Relaxed structures: ZnSnO3

In ZnSnO3, every Zn atom was replaced by Mg, Cu or Cd. Each began in the structure of ZnSnO3, and the atoms and the lattice relaxed within its symmetry.

ZnSnO3 (C2/m), relaxed in PBEsol (GPAW):
{"group": "C2/m", "cell": {"a": 11.107, "b": 3.209, "c": 8.181, "beta": 113.03}, "sites": [["O", "4i", 0.0395, 0.5, 0.7454], ["O", "4i", 0.1882, 0, 0.582], ["O", "4i", 0.1986, 0, 0.0905], ["Sn", "4i", 0.1684, 0, 0.8211], ["Zn", "4i", 0.1319, 0.5, 0.4291]]}

MgSnO3 (C2/m), relaxed in PBEsol (GPAW):
{"group": "C2/m", "cell": {"a": 11.479, "b": 3.176, "c": 6.801, "beta": 107.58}, "sites": [["Mg", "4i", 0.1487, 0.5, 0.3546], ["O", "4i", 0.0292, 0.5, 0.7985], ["O", "4i", 0.1581, 0, 0.5361], ["O", "4i", 0.2125, 0, 0.136], ["Sn", "4i", 0.1404, 0, 0.8176]]}

CdSnO3 (C2/m), relaxed in PBEsol (GPAW):
{"group": "C2/m", "cell": {"a": 11.89, "b": 3.244, "c": 7.376, "beta": 106.66}, "sites": [["Cd", "4i", 0.1359, 0.5, 0.3553], ["O", "4i", 0.0441, 0.5, 0.8112], ["O", "4i", 0.1645, 0, 0.5655], ["O", "4i", 0.2149, 0, 0.1234], ["Sn", "4i", 0.1527, 0, 0.8301]]}

CdSnO3 (C2/m), held on the lattice of ZnSnO3, relaxed in PBEsol (GPAW):
{"group": "C2/m", "cell": {"a": 11.11, "b": 3.206, "c": 8.173, "beta": 113.02}, "sites": [["Cd", "4i", 0.1343, 0.5, 0.3802], ["O", "4i", 0.0488, 0.5, 0.8038], ["O", "4i", 0.1626, 0, 0.5785], ["O", "4i", 0.1993, 0, 0.1006], ["Sn", "4i", 0.1667, 0, 0.8282]]}
